Tetragonal HfTi3P2 from first principles

The starting structure is a calculated one, made by putting other elements into a structure from the Materials Project or the Crystallography Open Database and relaxing it with the learned potential PET-OMat.

Our DFT code relaxed the cell in r2SCAN, with our DFT code's soft PAW datasets, plane waves to 500 eV, Gaussian smearing of 0.1 eV. That geometry also served for the hybrid HSE06 (our DFT code). A copy was also relaxed with PBEsol (our DFT code).

Computing times, on virtual CPUs of a shared AMD EPYC server
Method | k-points | One run
r2SCAN (our DFT code) | 10×10×10 | 70 s on 1 CPU
r2SCAN (VASP) | 10×10×10 | not given
PBEsol (our DFT code) | 10×10×10 | 48 s on 1 CPU
r2SCAN+SOC (our DFT code) | 10×10×10 | 2.7 min on 1 CPU
SCAN+rVV10 (VASP) | 10×10×10 | not given
HSE06 (our DFT code) | 10×10×10 | 61 s on 12 CPUs
One run is the wall time to compute the 6-atom cell from scratch, at fixed geometry with those k-points, plus any analysis of its bands, orbitals and charges, which differs between methods.

The formation energy's elemental references include orthorhombic P. HSE06 tends to make a metal's bands too wide and its moments too large, so a GGA is often nearer to measurement. The density of states is a broadened average over interpolated bands, and can be 20% or more from the value at the Fermi level itself.

The crystal is tetragonal (I4mm). Its primitive cell in POSCAR format:
HfTi3P2
1.0
0 -3.6222 0
-3.6222 0 0
1.8111 -1.8111 -7.0369
P Ti Hf
2 3 1
Direct
0.5492 0.4508 0.9015
0.8149 0.1851 0.3702
0.3599 0.6401 0.2801
0.6838 0.8162 0.6325
0.1838 0.3162 0.6325
0.0008 0.9992 0.9985

Property | Method and value
Formation energy (eV/atom) | r2SCAN gives −1.168, PBEsol gives −1.168
Volume per atom (Å³) | r2SCAN gives 15.39, PBEsol gives 15.00
Bulk modulus (GPa) | PBEsol gives 167
Density of states at E_F (states/eV per atom) | r2SCAN gives 0.50, HSE06 gives 0.40, PBEsol gives 0.54
Shear modulus (GPa) | PBEsol gives 90

It has no band gap in r2SCAN, and the states at the Fermi level are mainly Ti d. It has none in HSE06 either. The machine-learned potential SevenNet-0 disagrees on the shear modulus, giving 62 GPa.

At 0 K, PBEsol finds no imaginary vibration at the zone centre, though the machine-learned potential SevenNet-0 finds it unstable, with imaginary vibration in a supercell of 24 atoms (down to 34i cm⁻¹).